Relaxed structures: Co3NiSi8

In Co3NiSi8, one Co atom in 6 (site 2 of 2) was replaced by Fe, Zn or Pt. All runs used one cell of 24 atoms, in which the atoms and the lattice relaxed.

Co3NiSi8 (Pmmm), relaxed in LDA (VASP):
{"group": "Pmmm", "cell": {"a": 3.734, "b": 5.306, "c": 7.496}, "sites": [["Co", "1c", 0, 0, 0.5], ["Co", "2t", 0.5, 0.5, 0.2482], ["Ni", "1a", 0, 0, 0], ["Si", "2o", 0.5, 0.2535, 0], ["Si", "2p", 0.5, 0.2517, 0.5], ["Si", "4u", 0, 0.2515, 0.2538]]}

Fe substituting for Co (site 2 of 2) in Co3NiSi8 (Pmmm), 1 in 6, relaxed in LDA (VASP):
{"group": "Fmmm", "cell": {"a": 7.474, "b": 10.62, "c": 15.0}, "sites": [["Co", "4b", 0, 0, 0.5], ["Co", "16j", 0.25, 0.25, 0.1266], ["Fe", "4a", 0, 0, 0], ["Ni", "8i", 0, 0, 0.251], ["Si", "16k", 0.25, 0.1261, 0.25], ["Si", "16m", 0, 0.1252, 0.1229], ["Si", "16m", 0, 0.1264, 0.3776], ["Si", "16o", 0.2489, 0.126, 0]]}

Zn substituting for Co (site 2 of 2) in Co3NiSi8 (Pmmm), 1 in 6, relaxed in LDA (VASP):
{"group": "Fmmm", "cell": {"a": 7.58, "b": 10.662, "c": 15.091}, "sites": [["Co", "4b", 0, 0, 0.5], ["Co", "16j", 0.25, 0.25, 0.1255], ["Ni", "8i", 0, 0, 0.2489], ["Si", "16k", 0.25, 0.1259, 0.25], ["Si", "16m", 0, 0.1248, 0.3748], ["Si", "16m", 0, 0.1331, 0.1296], ["Si", "16o", 0.2368, 0.1299, 0.5], ["Zn", "4a", 0, 0, 0]]}

Pt substituting for Co (site 2 of 2) in Co3NiSi8 (Pmmm), 1 in 6, relaxed in LDA (VASP):
{"group": "Fmmm", "cell": {"a": 7.564, "b": 10.699, "c": 15.141}, "sites": [["Co", "4b", 0, 0, 0.5], ["Co", "16j", 0.25, 0.25, 0.1271], ["Ni", "8i", 0, 0, 0.2523], ["Pt", "4a", 0, 0, 0], ["Si", "16k", 0.25, 0.1255, 0.25], ["Si", "16m", 0, 0.1253, 0.3763], ["Si", "16m", 0, 0.1321, 0.1314], ["Si", "16o", 0.2362, 0.1323, 0.5]]}
